Relaxed structures: PdAu2Cu2Zn2

In PdAu2Cu2Zn2, one Zn atom in 8 was replaced by In or Hg. All runs used one cell of 28 atoms, in which the atoms and the lattice relaxed.

PdAu2Cu2Zn2 (C2/m), relaxed in PBEsol:
{"group": "C2/m", "cell": {"a": 8.495, "b": 3.708, "c": 6.336, "beta": 97.97}, "sites": [["Au", "4i", 0.1379, 0, 0.419], ["Cu", "4i", 0.0787, 0.5, 0.7285], ["Pd", "2a", 0, 0, 0], ["Zn", "4i", 0.2129, 0.5, 0.1417]]}

PdAu2Cu2Zn2 (C2/m), relaxed in HSE06:
{"group": "C2/m", "cell": {"a": 8.55, "b": 3.819, "c": 6.378, "beta": 97.88}, "sites": [["Au", "4i", 0.1392, 0, 0.4203], ["Cu", "4i", 0.0766, 0.5, 0.7273], ["Pd", "2a", 0, 0, 0], ["Zn", "4i", 0.2114, 0.5, 0.1442]]}

In substituting for Zn in PdAu2Cu2Zn2 (C2/m), 1 in 8, relaxed in r2SCAN:
28
Lattice="0.9049 3.7616 -6.3336 0.9049 -3.7616 -6.3336 -8.6117 0 0.0132" pbc="T T T"
Pd 1.8 0 -12.663
Zn -0.763 0 -11.756
Cu -3.419 0 -10.926
Au -6.005 0 -9.993
Au -4.183 -1.946 -9.023
Au 0.101 0 -8.981
Au -4.183 1.946 -9.023
Cu -6.827 -1.934 -8.055
Cu -6.827 1.934 -8.055
Cu -2.435 0 -8.047
Zn -0.797 -1.886 -7.227
In -5.103 0 -7.222
Zn -0.797 1.886 -7.227
Pd -3.368 -1.942 -6.328
Pd 0.86 0 -6.329
Pd -3.368 1.942 -6.328
Zn -6.034 -1.926 -5.372
Zn -1.714 0 -5.441
Zn -6.034 1.926 -5.372
Cu -0.03 -1.88 -4.624
Cu -4.286 0 -4.585
Cu -0.03 1.88 -4.624
Au -2.573 -1.894 -3.681
Au -6.927 0 -3.684
Au -2.573 1.894 -3.681
Au -0.824 0 -2.66
Cu -3.351 0 -1.719
Zn -6.019 0 -0.879

In substituting for Zn in PdAu2Cu2Zn2 (C2/m), 1 in 8, relaxed in PBEsol:
28
Lattice="0.9059 3.7404 -6.275 0.9059 -3.7404 -6.275 -8.5714 0 0.0202" pbc="T T T"
Zn -0.742 0 -11.641
Cu -3.389 0 -10.803
Au -5.969 0 -9.889
Au -4.158 -1.93 -8.938
Au 0.108 0 -8.905
Au -4.158 1.93 -8.938
Cu -6.793 -1.917 -7.988
Cu -2.427 0 -7.979
Cu -6.793 1.917 -7.988
Zn -0.793 -1.875 -7.163
Zn -0.793 1.875 -7.163
In -5.076 0 -7.143
Pd -3.349 -1.938 -6.264
Pd 0.861 0 -6.27
Pd -3.349 1.938 -6.264
Zn -1.7 0 -5.387
Zn -5.996 -1.915 -5.316
Zn -5.996 1.915 -5.316
Cu -0.02 -1.869 -4.569
Cu -0.02 1.869 -4.569
Cu -4.254 0 -4.53
Au -2.559 -1.883 -3.635
Au -6.886 0 -3.637
Au -2.559 1.883 -3.635
Au -0.816 0 -2.646
Cu -3.337 0 -1.715
Zn -5.999 0 -0.873
Pd -0.009 0 0

In substituting for Zn in PdAu2Cu2Zn2 (C2/m), 1 in 8, relaxed in HSE06:
28
Lattice="0.9035 3.8362 -6.331 0.9035 -3.8362 -6.331 -8.635 0 0.008" pbc="T T T"
Zn -0.796 0 -11.737
Cu -3.413 0 -10.904
Au -6.02 0 -9.99
Au -4.213 -1.97 -9.031
Au 0.087 0 -8.995
Au -4.213 1.97 -9.031
Cu -6.858 -1.96 -8.076
Cu -2.465 0 -8.066
Cu -6.858 1.96 -8.076
Zn -0.792 -1.926 -7.242
In -5.113 0 -7.224
Zn -0.792 1.926 -7.242
Pd -3.386 -1.972 -6.325
Pd 0.858 0 -6.329
Pd -3.386 1.972 -6.325
Zn -6.067 -1.961 -5.367
Zn -1.727 0 -5.421
Zn -6.067 1.961 -5.367
Cu -0.017 -1.919 -4.605
Cu -4.288 0 -4.562
Cu -0.017 1.919 -4.605
Au -2.576 -1.925 -3.663
Au -6.932 0 -3.675
Au -2.576 1.925 -3.663
Au -0.826 0 -2.673
Cu -3.386 0 -1.737
Zn -6.017 0 -0.904
Pd -0.006 0 -0.001

Hg substituting for Zn in PdAu2Cu2Zn2 (C2/m), 1 in 8, relaxed in r2SCAN:
28
Lattice="0.8866 3.7621 -6.3307 0.8866 -3.7621 -6.3307 -8.6105 0 -0.0115" pbc="T T T"
Zn -0.78 0 -11.752
Cu -3.451 0 -10.92
Au -6.018 0 -10.022
Au -4.218 -1.94 -9.034
Au 0.082 0 -8.978
Au -4.218 1.94 -9.034
Cu -6.844 -1.918 -8.079
Cu -6.844 1.918 -8.079
Cu -2.487 0 -8.049
Zn -0.82 -1.896 -7.24
Hg -5.157 0 -7.161
Zn -0.82 1.896 -7.24
Pd -3.352 -1.986 -6.341
Pd 0.75 0 -6.304
Pd -3.352 1.986 -6.341
Zn -6.044 -1.921 -5.41
Zn -1.757 0 -5.445
Zn -6.044 1.921 -5.41
Cu -0.039 -1.892 -4.608
Cu -4.276 0 -4.583
Cu -0.039 1.892 -4.608
Au -2.58 -1.897 -3.681
Au -6.921 0 -3.727
Au -2.58 1.897 -3.681
Au -0.816 0 -2.668
Cu -3.358 0 -1.773
Zn -6.019 0 -0.909
Pd 0.001 0 -0.003

Hg substituting for Zn in PdAu2Cu2Zn2 (C2/m), 1 in 8, relaxed in PBEsol:
28
Lattice="0.8964 3.7389 -6.2777 0.8964 -3.7389 -6.2777 -8.5613 0 0.0089" pbc="T T T"
Zn -0.742 0 -11.643
Cu -3.403 0 -10.805
Au -5.961 0 -9.915
Au -4.172 -1.924 -8.948
Au 0.102 0 -8.906
Au -4.172 1.924 -8.948
Cu -6.789 -1.902 -8.003
Cu -2.462 0 -7.981
Cu -6.789 1.902 -8.003
Zn -0.803 -1.883 -7.178
Zn -0.803 1.883 -7.178
Hg -5.11 0 -7.096
Pd -3.324 -1.974 -6.276
Pd 0.774 0 -6.252
Pd -3.324 1.974 -6.276
Zn -1.73 0 -5.39
Zn -5.989 -1.903 -5.349
Zn -5.989 1.903 -5.349
Cu -0.023 -1.878 -4.558
Cu -0.023 1.878 -4.558
Cu -4.241 0 -4.532
Au -6.872 0 -3.665
Au -2.558 -1.886 -3.635
Au -2.558 1.886 -3.635
Au -0.806 0 -2.65
Cu -3.337 0 -1.756
Zn -5.992 0 -0.893
Pd 0.001 0 -0.003

Hg substituting for Zn in PdAu2Cu2Zn2 (C2/m), 1 in 8, relaxed in HSE06:
28
Lattice="0.9049 3.8676 -6.3381 0.9049 -3.8676 -6.3381 -8.558 0 0.0209" pbc="T T T"
Zn -0.757 0 -11.738
Cu -3.359 0 -10.903
Au -5.93 0 -10.012
Au -4.175 -1.98 -9.025
Au 0.106 0 -9.005
Au -4.175 1.98 -9.025
Cu -6.783 -1.963 -8.079
Cu -2.459 0 -8.062
Cu -6.783 1.963 -8.079
Zn -0.776 -1.951 -7.261
Zn -0.776 1.951 -7.261
Hg -5.096 0 -7.159
Pd -3.31 -2.022 -6.325
Pd 0.764 0 -6.317
Pd -3.31 2.022 -6.325
Zn -5.992 -1.963 -5.384
Zn -1.728 0 -5.415
Zn -5.992 1.963 -5.384
Cu -0.002 -1.945 -4.6
Cu -0.002 1.945 -4.6
Cu -4.227 0 -4.546
Au -2.545 -1.943 -3.654
Au -6.851 0 -3.692
Au -2.545 1.943 -3.654
Au -0.808 0 -2.677
Cu -3.361 0 -1.758
Zn -5.957 0 -0.908
Pd -8.549 0 0.011
